Relaxed structures: C5H10N2Te2

In C5H10N2Te2 at 6 GPa, every C atom was replaced by Si, Ge or Pb. Each began in the structure of C5H10N2Te2, and the atoms and the lattice relaxed at 6 GPa within its symmetry.

C5H10N2Te2 (C2/c), at 6 GPa, relaxed in r2SCAN+rVV10:
{"group": "C2/c", "cell": {"a": 9.767, "b": 8.979, "c": 7.392, "beta": 90.96}, "sites": [["C", "4e", 0, 0.4172, 0.25], ["C", "8f", 0.0081, 0.2633, 0.5157], ["C", "8f", 0.1859, 0.244, 0.195], ["H", "8f", 0.0526, 0.2104, 0.8807], ["H", "8f", 0.073, 0.4863, 0.3259], ["H", "8f", 0.0784, 0.3462, 0.5712], ["H", "8f", 0.2326, 0.1753, 0.0925], ["H", "8f", 0.2406, 0.1808, 0.7411], ["N", "8f", 0.0752, 0.3288, 0.1207], ["Te", "8f", 0.14, 0.084, 0.4145]]}

Si5H10N2Te2 (C2/c), at 6 GPa, relaxed in r2SCAN+rVV10:
{"group": "C2/c", "cell": {"a": 10.896, "b": 9.591, "c": 8.634, "beta": 94.15}, "sites": [["H", "8f", 0.0568, 0.201, 0.8613], ["H", "8f", 0.0954, 0.4751, 0.8424], ["H", "8f", 0.0998, 0.3737, 0.5926], ["H", "8f", 0.2066, 0.1601, 0.7318], ["H", "8f", 0.2445, 0.1517, 0.0825], ["N", "8f", 0.0758, 0.3401, 0.1244], ["Si", "4e", 0, 0.4454, 0.25], ["Si", "8f", 0.0175, 0.2648, 0.5227], ["Si", "8f", 0.1985, 0.2426, 0.2032], ["Te", "8f", 0.143, 0.0792, 0.4123]]}

Si5H10N2Te2 (C2/c), at 6 GPa, relaxed in rVV10:
{"group": "C2/c", "cell": {"a": 10.954, "b": 9.653, "c": 8.702, "beta": 94.36}, "sites": [["H", "8f", 0.0562, 0.2007, 0.8607], ["H", "8f", 0.095, 0.4761, 0.8423], ["H", "8f", 0.0999, 0.3733, 0.592], ["H", "8f", 0.206, 0.1607, 0.7317], ["H", "8f", 0.2459, 0.1509, 0.0834], ["N", "8f", 0.076, 0.3386, 0.1245], ["Si", "4e", 0, 0.4442, 0.25], ["Si", "8f", 0.018, 0.2636, 0.5235], ["Si", "8f", 0.1996, 0.2411, 0.2036], ["Te", "8f", 0.1441, 0.0765, 0.4136]]}

Ge5H10N2Te2 (C2/c), at 6 GPa, relaxed in r2SCAN+rVV10:
{"group": "C2/c", "cell": {"a": 10.987, "b": 9.74, "c": 8.867, "beta": 93.23}, "sites": [["Ge", "4e", 0, 0.4526, 0.25], ["Ge", "8f", 0.0222, 0.2621, 0.5231], ["Ge", "8f", 0.2049, 0.2374, 0.2067], ["H", "8f", 0.0513, 0.2026, 0.8535], ["H", "8f", 0.0969, 0.4686, 0.8435], ["H", "8f", 0.1116, 0.3747, 0.5748], ["H", "8f", 0.2064, 0.1611, 0.7155], ["H", "8f", 0.2422, 0.3489, 0.9164], ["N", "8f", 0.0816, 0.3429, 0.1199], ["Te", "8f", 0.1389, 0.0672, 0.4074]]}

Ge5H10N2Te2 (C2/c), at 6 GPa, relaxed in rVV10:
{"group": "C2/c", "cell": {"a": 11.078, "b": 9.832, "c": 8.947, "beta": 93.75}, "sites": [["Ge", "4e", 0, 0.453, 0.25], ["Ge", "8f", 0.0235, 0.2606, 0.5244], ["Ge", "8f", 0.2063, 0.2364, 0.207], ["H", "8f", 0.0507, 0.2004, 0.8533], ["H", "8f", 0.0971, 0.4682, 0.845], ["H", "8f", 0.1131, 0.3735, 0.5777], ["H", "8f", 0.2047, 0.1608, 0.7152], ["H", "8f", 0.2411, 0.3499, 0.9167], ["N", "8f", 0.0822, 0.3435, 0.1187], ["Te", "8f", 0.1397, 0.0641, 0.4078]]}

Pb5H10N2Te2 (C2/c), at 6 GPa, relaxed in r2SCAN+rVV10:
{"group": "C2/c", "cell": {"a": 10.024, "b": 11.227, "c": 10.01, "beta": 94.05}, "sites": [["H", "8f", 0.0301, 0.3014, 0.7295], ["H", "8f", 0.0602, 0.4063, 0.9764], ["H", "8f", 0.0975, 0.2833, 0.4733], ["H", "8f", 0.1174, 0.4436, 0.9557], ["H", "8f", 0.2289, 0.2215, 0.1546], ["N", "8f", 0.0505, 0.2395, 0.3932], ["Pb", "4e", 0, 0.3895, 0.25], ["Pb", "8f", 0.111, 0.1479, 0.9874], ["Pb", "8f", 0.2399, 0.1451, 0.336], ["Te", "8f", 0.1673, 0.0643, 0.6621]]}

Pb5H10N2Te2 (C2/c), at 6 GPa, relaxed in rVV10:
{"group": "C2/c", "cell": {"a": 10.091, "b": 11.471, "c": 10.045, "beta": 93.03}, "sites": [["H", "8f", 0.031, 0.3017, 0.7303], ["H", "8f", 0.0583, 0.4071, 0.9752], ["H", "8f", 0.0952, 0.2857, 0.4749], ["H", "8f", 0.1133, 0.446, 0.9528], ["H", "8f", 0.2362, 0.2189, 0.1478], ["N", "8f", 0.0484, 0.2432, 0.3948], ["Pb", "4e", 0, 0.3931, 0.25], ["Pb", "8f", 0.1132, 0.1466, 0.9832], ["Pb", "8f", 0.2392, 0.146, 0.3353], ["Te", "8f", 0.1692, 0.0648, 0.6617]]}
